Relaxed structures: Hf3ZrCN3

In Hf3ZrCN3, every Zr atom was replaced by Ti, Nb or Ta. Each began in the structure of Hf3ZrCN3, and the atoms and the lattice relaxed within its symmetry.

Hf3ZrCN3 (Pmmm), relaxed in r2SCAN+SOC (our DFT code):
{"group": "Pmmm", "cell": {"a": 3.23, "b": 4.564, "c": 6.468}, "sites": [["C", "1g", 0, 0.5, 0.5], ["Hf", "1c", 0, 0, 0.5], ["Hf", "2t", 0.5, 0.5, 0.2536], ["N", "1e", 0, 0.5, 0], ["N", "2s", 0.5, 0, 0.2529], ["Zr", "1a", 0, 0, 0]]}

Hf3ZrCN3 (Pmmm), relaxed in MS0 (VASP):
{"group": "Pmmm", "cell": {"a": 3.219, "b": 4.547, "c": 6.445}, "sites": [["C", "1g", 0, 0.5, 0.5], ["Hf", "1c", 0, 0, 0.5], ["Hf", "2t", 0.5, 0.5, 0.2541], ["N", "1e", 0, 0.5, 0], ["N", "2s", 0.5, 0, 0.2535], ["Zr", "1a", 0, 0, 0]]}

Hf3ZrCN3 (Pmmm), relaxed in HSEsol (our DFT code):
{"group": "Pmmm", "cell": {"a": 3.207, "b": 4.531, "c": 6.414}, "sites": [["C", "1g", 0, 0.5, 0.5], ["Hf", "1c", 0, 0, 0.5], ["Hf", "2t", 0.5, 0.5, 0.2527], ["N", "1e", 0, 0.5, 0], ["N", "2s", 0.5, 0, 0.2518], ["Zr", "1a", 0, 0, 0]]}

Hf3ZrCN3 (Pmmm), relaxed in HSE06 (our DFT code):
{"group": "Pmmm", "cell": {"a": 3.226, "b": 4.56, "c": 6.453}, "sites": [["C", "1g", 0, 0.5, 0.5], ["Hf", "1c", 0, 0, 0.5], ["Hf", "2t", 0.5, 0.5, 0.253], ["N", "1e", 0, 0.5, 0], ["N", "2s", 0.5, 0, 0.2517], ["Zr", "1a", 0, 0, 0]]}

Hf3ZrCN3 (Pmmm), relaxed in LDA (SIESTA):
{"group": "Pmmm", "cell": {"a": 3.189, "b": 4.506, "c": 6.387}, "sites": [["C", "1g", 0, 0.5, 0.5], ["Hf", "1c", 0, 0, 0.5], ["Hf", "2t", 0.5, 0.5, 0.2527], ["N", "1e", 0, 0.5, 0], ["N", "2s", 0.5, 0, 0.2534], ["Zr", "1a", 0, 0, 0]]}

Hf3TiCN3 (Pmmm), relaxed in r2SCAN+SOC (our DFT code):
{"group": "Pmmm", "cell": {"a": 3.183, "b": 4.495, "c": 6.351}, "sites": [["C", "1g", 0, 0.5, 0.5], ["Hf", "1c", 0, 0, 0.5], ["Hf", "2t", 0.5, 0.5, 0.2472], ["N", "1e", 0, 0.5, 0], ["N", "2s", 0.5, 0, 0.2438], ["Ti", "1a", 0, 0, 0]]}

Hf3TiCN3 (Pmmm), relaxed in MS0 (VASP):
{"group": "Pmmm", "cell": {"a": 3.172, "b": 4.479, "c": 6.329}, "sites": [["C", "1g", 0, 0.5, 0.5], ["Hf", "1c", 0, 0, 0.5], ["Hf", "2t", 0.5, 0.5, 0.2479], ["N", "1e", 0, 0.5, 0], ["N", "2s", 0.5, 0, 0.244], ["Ti", "1a", 0, 0, 0]]}

Hf3TiCN3 (Pmmm), relaxed in HSEsol (our DFT code):
{"group": "Pmmm", "cell": {"a": 3.155, "b": 4.463, "c": 6.3}, "sites": [["C", "1g", 0, 0.5, 0.5], ["Hf", "1c", 0, 0, 0.5], ["Hf", "2t", 0.5, 0.5, 0.247], ["N", "1e", 0, 0.5, 0], ["N", "2s", 0.5, 0, 0.241], ["Ti", "1a", 0, 0, 0]]}

Hf3TiCN3 (Pmmm), relaxed in HSE06 (our DFT code):
{"group": "Pmmm", "cell": {"a": 3.176, "b": 4.492, "c": 6.34}, "sites": [["C", "1g", 0, 0.5, 0.5], ["Hf", "1c", 0, 0, 0.5], ["Hf", "2t", 0.5, 0.5, 0.2471], ["N", "1e", 0, 0.5, 0], ["N", "2s", 0.5, 0, 0.2417], ["Ti", "1a", 0, 0, 0]]}

Hf3TiCN3 (Pmmm), relaxed in LDA (SIESTA):
{"group": "Pmmm", "cell": {"a": 3.14, "b": 4.436, "c": 6.267}, "sites": [["C", "1g", 0, 0.5, 0.5], ["Hf", "1c", 0, 0, 0.5], ["Hf", "2t", 0.5, 0.5, 0.2469], ["N", "1e", 0, 0.5, 0], ["N", "2s", 0.5, 0, 0.2427], ["Ti", "1a", 0, 0, 0]]}

Hf3NbCN3 (Pmmm), relaxed in PBEsol (our DFT code):
{"group": "Pmmm", "cell": {"a": 3.18, "b": 4.499, "c": 6.367}, "sites": [["C", "1g", 0, 0.5, 0.5], ["Hf", "1c", 0, 0, 0.5], ["Hf", "2t", 0.5, 0.5, 0.2476], ["N", "1e", 0, 0.5, 0], ["N", "2s", 0.5, 0, 0.2519], ["Nb", "1a", 0, 0, 0]]}

Hf3NbCN3 (Pmmm), relaxed in r2SCAN+SOC (our DFT code):
{"group": "Pmmm", "cell": {"a": 3.199, "b": 4.525, "c": 6.406}, "sites": [["C", "1g", 0, 0.5, 0.5], ["Hf", "1c", 0, 0, 0.5], ["Hf", "2t", 0.5, 0.5, 0.2474], ["N", "1e", 0, 0.5, 0], ["N", "2s", 0.5, 0, 0.2544], ["Nb", "1a", 0, 0, 0]]}

Hf3NbCN3 (Pmmm), relaxed in MS0 (VASP):
{"group": "Pmmm", "cell": {"a": 3.185, "b": 4.506, "c": 6.379}, "sites": [["C", "1g", 0, 0.5, 0.5], ["Hf", "1c", 0, 0, 0.5], ["Hf", "2t", 0.5, 0.5, 0.2473], ["N", "1e", 0, 0.5, 0], ["N", "2s", 0.5, 0, 0.2552], ["Nb", "1a", 0, 0, 0]]}

Hf3NbCN3 (Pmmm), relaxed in HSEsol (our DFT code):
{"group": "Pmmm", "cell": {"a": 3.178, "b": 4.48, "c": 6.359}, "sites": [["C", "1g", 0, 0.5, 0.5], ["Hf", "1c", 0, 0, 0.5], ["Hf", "2t", 0.5, 0.5, 0.2465], ["N", "1e", 0, 0.5, 0], ["N", "2s", 0.5, 0, 0.2539], ["Nb", "1a", 0, 0, 0]]}

Hf3NbCN3 (Pmmm), relaxed in HSE06 (our DFT code):
{"group": "Pmmm", "cell": {"a": 3.198, "b": 4.507, "c": 6.4}, "sites": [["C", "1g", 0, 0.5, 0.5], ["Hf", "1c", 0, 0, 0.5], ["Hf", "2t", 0.5, 0.5, 0.2466], ["N", "1e", 0, 0.5, 0], ["N", "2s", 0.5, 0, 0.2545], ["Nb", "1a", 0, 0, 0]]}

Hf3NbCN3 (Pmmm), relaxed in LDA (SIESTA):
{"group": "Pmmm", "cell": {"a": 3.158, "b": 4.467, "c": 6.322}, "sites": [["C", "1g", 0, 0.5, 0.5], ["Hf", "1c", 0, 0, 0.5], ["Hf", "2t", 0.5, 0.5, 0.2478], ["N", "1e", 0, 0.5, 0], ["N", "2s", 0.5, 0, 0.2525], ["Nb", "1a", 0, 0, 0]]}

Hf3TaCN3 (Pmmm), relaxed in PBEsol (our DFT code):
{"group": "Pmmm", "cell": {"a": 3.179, "b": 4.494, "c": 6.354}, "sites": [["C", "1g", 0, 0.5, 0.5], ["Hf", "1c", 0, 0, 0.5], ["Hf", "2t", 0.5, 0.5, 0.2495], ["N", "1e", 0, 0.5, 0], ["N", "2s", 0.5, 0, 0.2461], ["Ta", "1a", 0, 0, 0]]}

Hf3TaCN3 (Pmmm), relaxed in r2SCAN+SOC (our DFT code):
{"group": "Pmmm", "cell": {"a": 3.195, "b": 4.516, "c": 6.388}, "sites": [["C", "1g", 0, 0.5, 0.5], ["Hf", "1c", 0, 0, 0.5], ["Hf", "2t", 0.5, 0.5, 0.2496], ["N", "1e", 0, 0.5, 0], ["N", "2s", 0.5, 0, 0.2474], ["Ta", "1a", 0, 0, 0]]}

Hf3TaCN3 (Pmmm), relaxed in MS0 (VASP):
{"group": "Pmmm", "cell": {"a": 3.182, "b": 4.497, "c": 6.359}, "sites": [["C", "1g", 0, 0.5, 0.5], ["Hf", "1c", 0, 0, 0.5], ["Hf", "2t", 0.5, 0.5, 0.2493], ["N", "1e", 0, 0.5, 0], ["N", "2s", 0.5, 0, 0.2487], ["Ta", "1a", 0, 0, 0]]}

Hf3TaCN3 (Pmmm), relaxed in HSEsol (our DFT code):
{"group": "Pmmm", "cell": {"a": 3.174, "b": 4.475, "c": 6.35}, "sites": [["C", "1g", 0, 0.5, 0.5], ["Hf", "1c", 0, 0, 0.5], ["Hf", "2t", 0.5, 0.5, 0.2485], ["N", "1e", 0, 0.5, 0], ["N", "2s", 0.5, 0, 0.248], ["Ta", "1a", 0, 0, 0]]}

Hf3TaCN3 (Pmmm), relaxed in HSE06 (our DFT code):
{"group": "Pmmm", "cell": {"a": 3.194, "b": 4.503, "c": 6.389}, "sites": [["C", "1g", 0, 0.5, 0.5], ["Hf", "1c", 0, 0, 0.5], ["Hf", "2t", 0.5, 0.5, 0.2486], ["N", "1e", 0, 0.5, 0], ["N", "2s", 0.5, 0, 0.2483], ["Ta", "1a", 0, 0, 0]]}

Hf3TaCN3 (Pmmm), relaxed in LDA (SIESTA):
{"group": "Pmmm", "cell": {"a": 3.154, "b": 4.458, "c": 6.306}, "sites": [["C", "1g", 0, 0.5, 0.5], ["Hf", "1c", 0, 0, 0.5], ["Hf", "2t", 0.5, 0.5, 0.2495], ["N", "1e", 0, 0.5, 0], ["N", "2s", 0.5, 0, 0.2464], ["Ta", "1a", 0, 0, 0]]}

Hf3NbCN3 (Pmmm), held on the lattice of Hf3ZrCN3, relaxed in r2SCAN (our DFT code):
{"group": "Pmmm", "cell": {"a": 3.232, "b": 4.566, "c": 6.471}, "sites": [["C", "1g", 0, 0.5, 0.5], ["Hf", "1c", 0, 0, 0.5], ["Hf", "2t", 0.5, 0.5, 0.2473], ["N", "1e", 0, 0.5, 0], ["N", "2s", 0.5, 0, 0.255], ["Nb", "1a", 0, 0, 0]]}

Hf3NbCN3 (Pmmm), held on the lattice of Hf3ZrCN3, relaxed in PBEsol (our DFT code):
{"group": "Pmmm", "cell": {"a": 3.213, "b": 4.538, "c": 6.43}, "sites": [["C", "1g", 0, 0.5, 0.5], ["Hf", "1c", 0, 0, 0.5], ["Hf", "2t", 0.5, 0.5, 0.2477], ["N", "1e", 0, 0.5, 0], ["N", "2s", 0.5, 0, 0.2523], ["Nb", "1a", 0, 0, 0]]}

Hf3NbCN3 (Pmmm), held on the lattice of Hf3ZrCN3, relaxed in r2SCAN+SOC (our DFT code):
{"group": "Pmmm", "cell": {"a": 3.23, "b": 4.564, "c": 6.468}, "sites": [["C", "1g", 0, 0.5, 0.5], ["Hf", "1c", 0, 0, 0.5], ["Hf", "2t", 0.5, 0.5, 0.2474], ["N", "1e", 0, 0.5, 0], ["N", "2s", 0.5, 0, 0.2551], ["Nb", "1a", 0, 0, 0]]}

Hf3NbCN3 (Pmmm), held on the lattice of Hf3ZrCN3, relaxed in MS0 (VASP):
{"group": "Pmmm", "cell": {"a": 3.219, "b": 4.547, "c": 6.445}, "sites": [["C", "1g", 0, 0.5, 0.5], ["Hf", "1c", 0, 0, 0.5], ["Hf", "2t", 0.5, 0.5, 0.2473], ["N", "1e", 0, 0.5, 0], ["N", "2s", 0.5, 0, 0.256], ["Nb", "1a", 0, 0, 0]]}

Hf3NbCN3 (Pmmm), held on the lattice of Hf3ZrCN3, relaxed in HSEsol (our DFT code):
{"group": "Pmmm", "cell": {"a": 3.206, "b": 4.531, "c": 6.414}, "sites": [["C", "1g", 0, 0.5, 0.5], ["Hf", "1c", 0, 0, 0.5], ["Hf", "2t", 0.5, 0.5, 0.2466], ["N", "1e", 0, 0.5, 0], ["N", "2s", 0.5, 0, 0.2545], ["Nb", "1a", 0, 0, 0]]}

Hf3NbCN3 (Pmmm), held on the lattice of Hf3ZrCN3, relaxed in HSE06 (our DFT code):
{"group": "Pmmm", "cell": {"a": 3.226, "b": 4.559, "c": 6.454}, "sites": [["C", "1g", 0, 0.5, 0.5], ["Hf", "1c", 0, 0, 0.5], ["Hf", "2t", 0.5, 0.5, 0.2466], ["N", "1e", 0, 0.5, 0], ["N", "2s", 0.5, 0, 0.2551], ["Nb", "1a", 0, 0, 0]]}

Hf3NbCN3 (Pmmm), held on the lattice of Hf3ZrCN3, relaxed in LDA (SIESTA):
{"group": "Pmmm", "cell": {"a": 3.189, "b": 4.506, "c": 6.387}, "sites": [["C", "1g", 0, 0.5, 0.5], ["Hf", "1c", 0, 0, 0.5], ["Hf", "2t", 0.5, 0.5, 0.248], ["N", "1e", 0, 0.5, 0], ["N", "2s", 0.5, 0, 0.2529], ["Nb", "1a", 0, 0, 0]]}
